Relaxed structures: Ta4CoCu3Al4

Hydrostatic pressure was applied to Ta4CoCu3Al4. The atoms and the lattice relaxed at each pressure.

Ta4CoCu3Al4 (Amm2), relaxed in PBEsol (VASP):
{"group": "Amm2", "cell": {"a": 7.99, "b": 5.004, "c": 8.444}, "sites": [["Al", "4c", 0.2635, 0, 0.0038], ["Al", "4d", 0, 0.2422, 0.4072], ["Co", "2b", 0.5, 0, 0.8284], ["Cu", "2a", 0, 0, 0.1618], ["Cu", "4e", 0.5, 0.2401, 0.5868], ["Ta", "4c", 0.1968, 0, 0.669], ["Ta", "4c", 0.3192, 0, 0.3381]]}

Ta4CoCu3Al4 (Amm2), at 5 GPa, relaxed in r2SCAN (VASP):
{"group": "Amm2", "cell": {"a": 7.952, "b": 4.972, "c": 8.41}, "sites": [["Al", "4c", 0.2632, 0, 0.0034], ["Al", "4d", 0, 0.2422, 0.4078], ["Co", "2b", 0.5, 0, 0.8289], ["Cu", "2a", 0, 0, 0.162], ["Cu", "4e", 0.5, 0.2407, 0.587], ["Ta", "4c", 0.1944, 0, 0.6688], ["Ta", "4c", 0.3185, 0, 0.3376]]}

Ta4CoCu3Al4 (Amm2), at 5 GPa, relaxed in PBEsol (VASP):
{"group": "Amm2", "cell": {"a": 7.924, "b": 4.959, "c": 8.375}, "sites": [["Al", "4c", 0.2632, 0, 0.0036], ["Al", "4d", 0, 0.2422, 0.4075], ["Co", "2b", 0.5, 0, 0.8287], ["Cu", "2a", 0, 0, 0.1619], ["Cu", "4e", 0.5, 0.2404, 0.5869], ["Ta", "4c", 0.1958, 0, 0.6687], ["Ta", "4c", 0.319, 0, 0.3379]]}

Ta4CoCu3Al4 (Amm2), at 10 GPa, relaxed in r2SCAN (VASP):
{"group": "Amm2", "cell": {"a": 7.893, "b": 4.933, "c": 8.348}, "sites": [["Al", "4c", 0.2629, 0, 0.0033], ["Al", "4d", 0, 0.2422, 0.408], ["Co", "2b", 0.5, 0, 0.829], ["Cu", "2a", 0, 0, 0.1621], ["Cu", "4e", 0.5, 0.2409, 0.587], ["Ta", "4c", 0.1939, 0, 0.6686], ["Ta", "4c", 0.3183, 0, 0.3375]]}

Ta4CoCu3Al4 (Amm2), at 10 GPa, relaxed in PBEsol (VASP):
{"group": "Amm2", "cell": {"a": 7.865, "b": 4.919, "c": 8.314}, "sites": [["Al", "4c", 0.2628, 0, 0.0036], ["Al", "4d", 0, 0.2422, 0.4077], ["Co", "2b", 0.5, 0, 0.8289], ["Cu", "2a", 0, 0, 0.1621], ["Cu", "4e", 0.5, 0.2406, 0.587], ["Ta", "4c", 0.1951, 0, 0.6686], ["Ta", "4c", 0.3188, 0, 0.3377]]}

Ta4CoCu3Al4 (Amm2), at 15 GPa, relaxed in r2SCAN (VASP):
{"group": "Amm2", "cell": {"a": 7.84, "b": 4.897, "c": 8.292}, "sites": [["Al", "4c", 0.2626, 0, 0.0033], ["Al", "4d", 0, 0.2422, 0.4082], ["Co", "2b", 0.5, 0, 0.8291], ["Cu", "2a", 0, 0, 0.1622], ["Cu", "4e", 0.5, 0.2411, 0.587], ["Ta", "4c", 0.1935, 0, 0.6685], ["Ta", "4c", 0.3182, 0, 0.3374]]}

Ta4CoCu3Al4 (Amm2), at 15 GPa, relaxed in PBEsol (VASP):
{"group": "Amm2", "cell": {"a": 7.811, "b": 4.883, "c": 8.258}, "sites": [["Al", "4c", 0.2625, 0, 0.0035], ["Al", "4d", 0, 0.2422, 0.4079], ["Co", "2b", 0.5, 0, 0.829], ["Cu", "2a", 0, 0, 0.1622], ["Cu", "4e", 0.5, 0.2408, 0.587], ["Ta", "4c", 0.1946, 0, 0.6684], ["Ta", "4c", 0.3187, 0, 0.3376]]}

Ta4CoCu3Al4 (Amm2), at 20 GPa, relaxed in r2SCAN (VASP):
{"group": "Amm2", "cell": {"a": 7.791, "b": 4.864, "c": 8.24}, "sites": [["Al", "4c", 0.2623, 0, 0.0032], ["Al", "4d", 0, 0.2422, 0.4083], ["Co", "2b", 0.5, 0, 0.8292], ["Cu", "2a", 0, 0, 0.1623], ["Cu", "4e", 0.5, 0.2413, 0.587], ["Ta", "4c", 0.1932, 0, 0.6684], ["Ta", "4c", 0.3181, 0, 0.3373]]}

Ta4CoCu3Al4 (Amm2), at 20 GPa, relaxed in PBEsol (VASP):
{"group": "Amm2", "cell": {"a": 7.762, "b": 4.85, "c": 8.206}, "sites": [["Al", "4c", 0.2623, 0, 0.0034], ["Al", "4d", 0, 0.2422, 0.4081], ["Co", "2b", 0.5, 0, 0.8291], ["Cu", "2a", 0, 0, 0.1623], ["Cu", "4e", 0.5, 0.241, 0.587], ["Ta", "4c", 0.1942, 0, 0.6683], ["Ta", "4c", 0.3186, 0, 0.3375]]}
